Computed properties of MnCo2PdNi4 (Pmmm)

MnCo2PdNi4 was modelled from FeCo2PdNi4 (Pmmm; itself made from Ni3Fe by substitution) by replacing Fe by Mn.

We optimised the atoms and lattice with plane-wave PBEsol in VASP, keeping the symmetry. We then ran OFR2 (VASP) on the result. For comparison we relaxed it with the machine-learned potential MACE-MPA-0.

Computing times, on virtual CPUs of a shared Intel Xeon server
Method | k-points | One run
PBEsol (VASP) | 11×10×5 | not given
OFR2 (VASP) | 11×10×5 | not given
r2SCAN (VASP) | 11×10×5 | not given
MACE-MPA-0 | n/a | under 1 s on 1 CPU
PBEsol+DMFT (w2dynamics) | 10×10×6 | 19 min on 16 CPUs
One run is the wall time to compute the 8-atom cell from scratch, at fixed geometry with those k-points, plus any analysis of its bands, orbitals and charges, which differs between methods. DMFT's k-points and times are for primitive cells, which can have fewer atoms, and one run covers its bands and all the iterations of its loop.

The formation energy's elemental references include antiferromagnetic fcc Mn. The anisotropy is the energy with the spins across an axis, as a mean over such directions, less that with them along it. Here that axis is the orthorhombic axis of 7.09 Å. It is the spin-orbit part alone, with no dipolar or shape energy, for a perfectly ordered crystal at 0 K, from the magnetic force theorem on a finer k-mesh than the one listed (in the first method, 18×18×9). In tests on 17 metals, PBEsol gave the measured sign for 16, but came within a factor of two for only 10. OFR2 is an orbital-free form of r2SCAN, made for metals, which takes the density's Laplacian in place of the kinetic energy density. The spins were started parallel, and another order may lie lower.

The crystal is orthorhombic (Pmmm). Its primitive cell in fractional coordinates:
a, b, c = 3.519, 3.582, 7.086 Å; α, β, γ = 90°, 90°, 90°
Mn 0 0 0
Co 0.5 0 0.756
Co 0.5 0 0.244
Ni 0 0 0.5
Ni 0 0.5 0.2433
Ni 0 0.5 0.7567
Ni 0.5 0.5 0
Pd 0.5 0.5 0.5

At 0 K, MACE-MPA-0 finds no imaginary vibration in a supercell of 32 atoms. In PBEsol it is unstable against its elements.

Formation energy (eV/atom): PBEsol gives 0.035, MACE-MPA-0 gives 0.018
Spin moment per atom (μB): PBEsol gives 1.13, OFR2 gives 1.20
Volume per atom (Å³): PBEsol gives 11.17, MACE-MPA-0 gives 11.79
Magnetocrystalline anisotropy (positive for an easy axis), in meV/atom: PBEsol gives −0.047

It has no band gap in PBEsol, and the states at the Fermi level are mainly Ni d and Co d. LDA in the program GPAW disagrees on the spin moment per atom, giving 0.79 μB. Dynamical mean-field theory (PBEsol+DMFT in w2dynamics; U = 7.3 eV and J = 0.88 eV on Co d; U = 6 eV and J = 0.76 eV on Mn d; U = 8.5 eV and J = 0.93 eV on Ni d; U = 5.1 eV and J = 0.7 eV on Pd d) describes the paramagnet at 600 K. Such results depend on U and J. The paramagnet is a metal whose carriers scatter off the localised d electrons of Mn, so no mass enhancement is given. It has unscreened d moments of up to 3.2 μB.